Relaxed structures: CaMn2SbBi

In CaMn2SbBi, every Ca atom was replaced by Mg, Sr, Ba or La. Each began in the structure of CaMn2SbBi, and the atoms and the lattice relaxed within its symmetry.

BaMn2SbBi (P3m1), held on the lattice of CaMn2SbBi, spin-polarized, relaxed in LDA (VASP):
{"group": "P3m1", "cell": {"a": 4.241, "c": 7.513}, "sites": [["Ba", "1a", 0, 0, 0.9938], ["Bi", "1c", "2/3", "1/3", 0.2763], ["Mn", "1b", "1/3", "2/3", 0.3973], ["Mn", "1c", "2/3", "1/3", 0.6121], ["Sb", "1b", "1/3", "2/3", 0.7206]]}
